Relaxed structures: WMoSSe3

In WMoSSe3, one S atom in 8 was replaced by P, Cl or Sb. All runs used one cell of 48 atoms, in which the atoms and the lattice relaxed.

WMoSSe3 (Pmm2), relaxed in r2SCAN+D3(BJ):
{"group": "Pmm2", "cell": {"a": 3.27, "b": 12.901, "c": 5.654}, "sites": [["Mo", "1b", 0, 0.5, 0.6741], ["Mo", "1c", 0.5, 0, 0.832], ["S", "2h", 0.5, 0.3808, 0.8331], ["Se", "2g", 0, 0.1298, 0.6674], ["Se", "2g", 0, 0.3715, 0.3333], ["Se", "2h", 0.5, 0.1292, 0.1666], ["W", "1a", 0, 0, 0.335], ["W", "1d", 0.5, 0.5, 0.1581]]}

WMoSSe3 (Pmm2), relaxed in rVV10:
{"group": "Pmm2", "cell": {"a": 3.323, "b": 13.005, "c": 5.744}, "sites": [["Mo", "1b", 0, 0.5, 0.6748], ["Mo", "1c", 0.5, 0, 0.8317], ["S", "2h", 0.5, 0.38, 0.8331], ["Se", "2g", 0, 0.1313, 0.6674], ["Se", "2g", 0, 0.3702, 0.3336], ["Se", "2h", 0.5, 0.1307, 0.1663], ["W", "1a", 0, 0, 0.335], ["W", "1d", 0.5, 0.5, 0.1577]]}

WMoSSe3 (Pmm2), relaxed in HSE06+D3(BJ):
{"group": "Pmm2", "cell": {"a": 3.206, "b": 12.39, "c": 5.548}, "sites": [["Mo", "1b", 0, 0.5, 0.6732], ["Mo", "1c", 0.5, 0, 0.8319], ["S", "2h", 0.5, 0.376, 0.8327], ["Se", "2g", 0, 0.1352, 0.668], ["Se", "2g", 0, 0.366, 0.3344], ["Se", "2h", 0.5, 0.1347, 0.1652], ["W", "1a", 0, 0, 0.3348], ["W", "1d", 0.5, 0.5, 0.1594]]}

P substituting for S in WMoSSe3 (Pmm2), 1 in 8, spin-polarized, relaxed in r2SCAN+D3(BJ):
48
Lattice="-6.5576 -0.0016 -5.6714 6.5576 -0.0016 -5.6714 0 -12.7412 -0.0037" pbc="T T T"
Se 0.008 -8.016 -9.463
Se 0.006 -4.719 -9.455
W 0 -0.009 -9.441
Se -3.278 -11.08 -7.562
Se 0 -11.079 -7.562
Se 3.279 -11.079 -7.562
Se -3.279 -1.676 -7.557
Se 0.004 -1.68 -7.555
Se 3.275 -1.68 -7.555
Mo -3.276 -6.373 -7.519
Mo 0.007 -6.366 -7.522
Mo 3.272 -6.366 -7.522
S -4.918 -7.9 -6.622
S -1.639 -7.898 -6.612
S 1.639 -7.896 -6.618
S 4.918 -7.898 -6.612
S -4.918 -4.839 -6.631
S -1.637 -4.839 -6.62
P 1.639 -4.806 -6.621
S 4.915 -4.839 -6.62
Mo -4.918 -0.007 -6.624
Mo -1.638 -0.008 -6.624
Mo 1.639 -0.007 -6.623
Mo 4.917 -0.008 -6.624
W -4.918 -6.364 -4.787
W -1.646 -6.366 -4.775
W 1.639 -6.363 -4.778
W 4.925 -6.366 -4.775
Se -4.918 -11.088 -4.73
Se -1.64 -11.088 -4.73
Se 1.639 -11.086 -4.73
Se 4.918 -11.088 -4.73
Se -4.918 -1.667 -4.726
Se -1.639 -1.667 -4.725
Se 1.639 -1.671 -4.73
Se 4.918 -1.667 -4.725
Se -3.286 -8.014 -3.791
Se -0.01 -8.015 -3.783
Se 3.289 -8.015 -3.783
Se -3.285 -4.717 -3.783
Se -0.003 -4.721 -3.782
Se 3.282 -4.721 -3.782
W -3.279 -0.008 -3.769
W 0.001 -0.007 -3.772
W 3.277 -0.007 -3.772
Se -0.001 -11.078 -1.891
Se 0 -1.674 -1.886
Mo -0.003 -6.372 -1.847

P substituting for S in WMoSSe3 (Pmm2), 1 in 8, spin-polarized, relaxed in rVV10:
48
Lattice="-6.6635 -0.0022 -5.7625 6.6635 -0.0022 -5.7625 0 -12.8719 -0.0051" pbc="T T T"
Se 0.007 -8.115 -9.614
Se 0.006 -4.756 -9.607
W 0 -0.009 -9.592
Se -3.331 -11.177 -7.684
Se 0 -11.176 -7.684
Se 3.332 -11.176 -7.684
Se -3.331 -1.708 -7.678
Se 0.004 -1.712 -7.675
Se 3.328 -1.712 -7.675
Mo -3.329 -6.442 -7.637
Mo 0.009 -6.433 -7.64
Mo 3.323 -6.433 -7.64
S -4.998 -7.992 -6.729
S -1.665 -7.989 -6.719
S 1.666 -7.987 -6.725
S 4.996 -7.989 -6.719
S -4.998 -4.884 -6.739
S -1.663 -4.884 -6.727
P 1.666 -4.85 -6.729
S 4.994 -4.884 -6.727
Mo -4.998 -0.006 -6.732
Mo -1.665 -0.007 -6.732
Mo 1.666 -0.006 -6.731
Mo 4.996 -0.007 -6.732
W -4.998 -6.432 -4.868
W -1.673 -6.434 -4.855
W 1.666 -6.428 -4.86
W 5.004 -6.434 -4.855
Se -4.998 -11.186 -4.808
Se -1.666 -11.186 -4.809
Se 1.666 -11.183 -4.809
Se 4.998 -11.186 -4.809
Se -4.998 -1.698 -4.803
Se -1.665 -1.698 -4.802
Se 1.666 -1.701 -4.806
Se 4.997 -1.698 -4.802
Se -3.339 -8.112 -3.851
Se -0.01 -8.113 -3.843
Se 3.342 -8.113 -3.843
Se -3.338 -4.754 -3.844
Se -0.004 -4.758 -3.842
Se 3.335 -4.758 -3.842
W -3.332 -0.007 -3.829
W 0.001 -0.006 -3.831
W 3.33 -0.006 -3.831
Se -0.001 -11.174 -1.922
Mo -0.003 -6.44 -1.874
Se 0 -1.706 -1.915

Cl substituting for S in WMoSSe3 (Pmm2), 1 in 8, spin-polarized, relaxed in r2SCAN+D3(BJ):
48
Lattice="-6.5586 -0.0013 -5.6591 6.5586 -0.0013 -5.6591 0 -12.8969 -0.003" pbc="T T T"
Se -0.007 -8.114 -9.44
Se -0.016 -4.822 -9.433
W -0.001 -0.001 -9.423
Se -3.28 -11.227 -7.545
Se 0 -11.225 -7.545
Se 3.28 -11.225 -7.545
Mo -0.101 -6.473 -7.495
Mo 3.38 -6.473 -7.495
Mo -3.288 -6.45 -7.498
Se -3.279 -1.675 -7.541
Se -0.001 -1.672 -7.542
Se 3.28 -1.672 -7.542
S -4.919 -7.996 -6.605
S -1.673 -8.017 -6.609
S 4.952 -8.017 -6.609
S 1.64 -7.923 -6.639
S -4.919 -4.914 -6.599
S -1.673 -4.898 -6.593
S 4.952 -4.898 -6.593
Cl 1.64 -4.791 -6.598
Mo -4.919 -0.003 -6.609
Mo -1.64 -0.001 -6.61
Mo 1.64 0 -6.611
Mo 4.919 -0.001 -6.61
W -4.919 -6.459 -4.772
W -1.631 -6.458 -4.777
W 4.911 -6.458 -4.777
W 1.64 -6.449 -4.752
Se -4.919 -11.233 -4.719
Se -1.639 -11.232 -4.719
Se 1.64 -11.233 -4.72
Se 4.918 -11.232 -4.719
Se -4.919 -1.667 -4.714
Se -1.64 -1.667 -4.715
Se 1.64 -1.663 -4.715
Se 4.919 -1.667 -4.715
Se -3.273 -8.113 -3.781
Se 0.018 -8.106 -3.78
Se 3.261 -8.106 -3.78
Se -3.263 -4.82 -3.774
Se -0.001 -4.8 -3.772
Se 3.28 -4.8 -3.772
W -3.279 0 -3.764
W -0.001 -0.001 -3.764
W 3.28 -0.001 -3.764
Se 0.001 -11.226 -1.885
Se 0 -1.673 -1.882
Mo 0.009 -6.448 -1.839

Cl substituting for S in WMoSSe3 (Pmm2), 1 in 8, spin-polarized, relaxed in rVV10:
48
Lattice="-6.6616 -0.0012 -5.7486 6.6616 -0.0012 -5.7486 0 -13.0049 -0.0028" pbc="T T T"
Se -0.008 -8.201 -9.588
Se -0.018 -4.846 -9.579
W -0.001 -0.001 -9.572
Se -3.332 -11.302 -7.663
Se 0 -11.299 -7.663
Se 3.331 -11.299 -7.663
Se -3.331 -1.708 -7.66
Se -0.001 -1.705 -7.662
Se 3.332 -1.705 -7.662
Mo -3.337 -6.504 -7.613
Mo -0.1 -6.531 -7.611
Mo 3.43 -6.531 -7.611
S -4.996 -8.072 -6.709
S -1.697 -8.098 -6.716
S 5.028 -8.098 -6.716
S 1.665 -7.997 -6.741
S -4.996 -4.947 -6.702
S -1.695 -4.929 -6.7
S 5.026 -4.929 -6.7
Cl 1.665 -4.799 -6.696
Mo -4.996 -0.003 -6.715
Mo -1.665 -0.001 -6.716
Mo 1.665 0 -6.717
Mo 4.996 -0.001 -6.716
W -1.655 -6.514 -4.859
W 4.986 -6.514 -4.859
Se -4.996 -11.308 -4.795
Se -1.665 -11.307 -4.795
Se 1.665 -11.308 -4.796
Se 4.995 -11.307 -4.795
W -4.996 -6.513 -4.846
W 1.665 -6.502 -4.828
Se -4.996 -1.7 -4.789
Se -1.666 -1.7 -4.792
Se 1.665 -1.695 -4.79
Se 4.996 -1.7 -4.792
Se -3.322 -8.2 -3.839
Se 0.019 -8.192 -3.837
Se 3.312 -8.192 -3.837
Se -3.313 -4.845 -3.83
Se -0.001 -4.822 -3.829
Se 3.332 -4.822 -3.829
W -3.33 0 -3.824
W -0.001 0 -3.823
W 3.332 0 -3.823
Se 0.001 -11.3 -1.914
Mo 0.006 -6.502 -1.865
Se 0 -1.707 -1.911

Cl substituting for S in WMoSSe3 (Pmm2), 1 in 8, spin-polarized, relaxed in HSE06+D3(BJ):
48
Lattice="-6.4321 -0.0018 -5.5526 6.4321 -0.0018 -5.5526 0 -12.4011 -0.004" pbc="T T T"
W -0.001 -12.402 -9.251
Se -0.004 -7.867 -9.256
Se -0.014 -4.567 -9.254
Se -3.217 -10.731 -7.399
Se 0 -10.728 -7.399
Se 3.216 -10.728 -7.399
Mo -3.224 -6.203 -7.364
Mo -0.098 -6.221 -7.354
Mo 3.314 -6.221 -7.354
Se -3.216 -1.674 -7.395
Se -0.002 -1.67 -7.396
Se 3.218 -1.67 -7.396
Mo -1.608 -12.402 -6.489
Mo 1.608 -12.4 -6.49
Mo 4.824 -12.402 -6.489
S -1.642 -7.769 -6.486
S 4.858 -7.769 -6.486
S -4.824 -7.746 -6.486
S 1.608 -7.69 -6.518
S -4.824 -4.667 -6.481
S -1.643 -4.649 -6.471
Cl 1.608 -4.583 -6.488
S 4.859 -4.649 -6.471
Mo -4.824 -0.003 -6.484
W -4.824 -6.21 -4.678
W -1.602 -6.21 -4.68
W 1.608 -6.207 -4.659
W 4.818 -6.21 -4.68
Se -4.824 -10.734 -4.638
Se -1.607 -10.733 -4.638
Se 1.608 -10.733 -4.639
Se 4.823 -10.733 -4.638
Se -4.824 -1.669 -4.631
Se -1.608 -1.668 -4.633
Se 1.608 -1.664 -4.632
Se 4.824 -1.668 -4.633
W -3.215 -12.4 -3.698
W 0 -12.401 -3.698
W 3.216 -12.401 -3.698
Se -3.212 -7.865 -3.703
Se 0.014 -7.863 -3.704
Se 3.202 -7.863 -3.704
Se -3.202 -4.565 -3.701
Se -0.001 -4.55 -3.698
Se 3.217 -4.55 -3.698
Se 0.001 -10.729 -1.846
Mo 0.008 -6.201 -1.811
Se 0 -1.673 -1.842

Sb substituting for S in WMoSSe3 (Pmm2), 1 in 8, spin-polarized, relaxed in r2SCAN+D3(BJ):
48
Lattice="-6.5719 -0.0005 -5.6828 6.5719 -0.0005 -5.6828 0 -12.8555 -0.0012" pbc="T T T"
W 0 -12.833 -9.467
Se 0.004 -8.115 -9.485
Se -0.006 -4.817 -9.488
Se -3.287 -11.168 -7.574
Se 0.003 -11.168 -7.574
Se 3.283 -11.168 -7.574
Mo -0.045 -6.466 -7.553
Mo 3.331 -6.466 -7.553
Se -3.285 -1.649 -7.574
Se -0.008 -1.642 -7.578
Se 3.293 -1.642 -7.578
Mo -3.285 -6.481 -7.527
Mo -4.929 -12.837 -6.64
Mo -1.645 -12.832 -6.637
Mo 1.643 -12.842 -6.639
Mo 4.931 -12.832 -6.637
S -4.929 -8.004 -6.627
S -1.649 -8.008 -6.621
S 4.935 -8.008 -6.621
S 1.643 -7.914 -6.633
S -4.929 -4.945 -6.639
S -1.659 -4.935 -6.629
S 4.945 -4.935 -6.629
Sb 1.643 -4.511 -6.648
W -4.929 -6.465 -4.795
W -1.643 -6.471 -4.788
W 4.929 -6.471 -4.788
Se -4.929 -11.177 -4.739
Se -1.643 -11.174 -4.737
Se 1.643 -11.178 -4.74
Se 4.929 -11.174 -4.737
W 1.643 -6.472 -4.737
Se -4.929 -1.641 -4.737
Se -1.644 -1.641 -4.735
Se 1.643 -1.636 -4.727
Se 4.93 -1.641 -4.735
W -3.286 -12.832 -3.784
W -0.003 -12.833 -3.779
W 3.289 -12.833 -3.779
Se -3.29 -8.115 -3.802
Se -0.01 -8.124 -3.783
Se 3.296 -8.124 -3.783
Se -3.28 -4.816 -3.805
Se -0.006 -4.823 -3.773
Se 3.292 -4.823 -3.773
Se 0.001 -11.168 -1.891
Se -0.001 -1.649 -1.891
Mo 0 -6.48 -1.845

Sb substituting for S in WMoSSe3 (Pmm2), 1 in 8, spin-polarized, relaxed in rVV10:
48
Lattice="-6.6772 -0.0011 -5.7737 6.6772 -0.0011 -5.7737 0 -12.9939 -0.0025" pbc="T T T"
W -0.001 -12.97 -9.619
Se 0.004 -8.219 -9.636
Se -0.007 -4.858 -9.642
Se -3.34 -11.272 -7.696
Se 0.003 -11.271 -7.696
Se 3.336 -11.271 -7.696
Mo -0.047 -6.539 -7.673
Mo 3.386 -6.539 -7.673
Se -3.337 -1.683 -7.694
Se -0.009 -1.671 -7.699
Se 3.348 -1.671 -7.699
Mo -3.338 -6.555 -7.645
Sb 1.669 -4.546 -6.755
Mo -5.008 -12.976 -6.749
Mo -1.672 -12.969 -6.745
Mo 1.669 -12.977 -6.747
Mo 5.01 -12.969 -6.745
S -5.008 -8.101 -6.734
S -1.675 -8.105 -6.728
S 5.014 -8.105 -6.728
S 1.669 -8.007 -6.741
S -5.008 -4.994 -6.748
S -1.686 -4.985 -6.737
S 5.025 -4.985 -6.737
W -5.008 -6.537 -4.876
W -1.669 -6.544 -4.869
W 5.008 -6.544 -4.869
Se -5.008 -11.281 -4.818
Se -1.669 -11.277 -4.816
Se 1.669 -11.282 -4.817
Se 5.008 -11.277 -4.816
W 1.669 -6.545 -4.815
Se -5.008 -1.673 -4.813
Se -1.671 -1.673 -4.812
Se 1.669 -1.665 -4.801
Se 5.01 -1.673 -4.812
Se -3.343 -8.218 -3.863
Se -3.332 -4.857 -3.868
W -3.338 -12.968 -3.846
W -0.004 -12.97 -3.839
W 3.343 -12.97 -3.839
Se -0.01 -8.228 -3.842
Se 3.349 -8.228 -3.842
Se -0.007 -4.864 -3.832
Se 3.346 -4.864 -3.832
Se 0.001 -11.271 -1.922
Mo 0 -6.554 -1.871
Se -0.001 -1.682 -1.92

Sb substituting for S in WMoSSe3 (Pmm2), 1 in 8, spin-polarized, relaxed in HSE06+D3(BJ):
48
Lattice="-6.4378 0.0031 -5.5756 6.4378 0.0031 -5.5756 0 -12.3555 0.007" pbc="T T T"
W 0.001 -12.347 -9.283
Se 0.003 -7.846 -9.302
Se -0.008 -4.536 -9.3
Se -3.219 -10.68 -7.417
Se 0.001 -10.678 -7.42
Se 3.218 -10.678 -7.42
Mo -3.218 -6.201 -7.384
Mo -0.039 -6.193 -7.419
Mo 3.258 -6.193 -7.419
Se -3.217 -1.666 -7.429
Se -0.003 -1.655 -7.431
Se 3.222 -1.655 -7.431
Mo -1.611 -12.35 -6.503
Mo 4.83 -12.35 -6.503
S -4.828 -7.728 -6.499
S -1.615 -7.731 -6.495
S 1.609 -7.656 -6.504
S 4.834 -7.731 -6.495
S -4.828 -4.668 -6.51
S -1.619 -4.664 -6.503
S 4.838 -4.664 -6.503
Sb 1.609 -4.279 -6.515
Mo -4.828 0 -6.515
Mo 1.609 0.004 -6.512
Se -4.828 -10.688 -4.651
W -4.828 -6.189 -4.693
W -1.609 -6.196 -4.685
W 4.827 -6.196 -4.685
Se -4.828 -1.662 -4.657
Se -1.611 -1.661 -4.653
Se 4.83 -1.661 -4.653
Se -1.61 -10.685 -4.647
Se 1.609 -10.685 -4.646
Se 4.829 -10.685 -4.647
W 1.609 -6.197 -4.633
Se 1.609 -1.651 -4.647
W -3.219 -12.351 -3.707
W -0.004 -12.35 -3.7
W 3.223 -12.35 -3.7
Se -0.011 -7.854 -3.699
Se 3.23 -7.854 -3.699
Se -3.222 -7.849 -3.726
Se -3.211 -4.539 -3.724
Se -0.007 -4.545 -3.686
Se 3.225 -4.545 -3.686
Se -0.002 -1.669 -1.854
Se 0 -10.683 -1.842
Mo -0.001 -6.204 -1.808
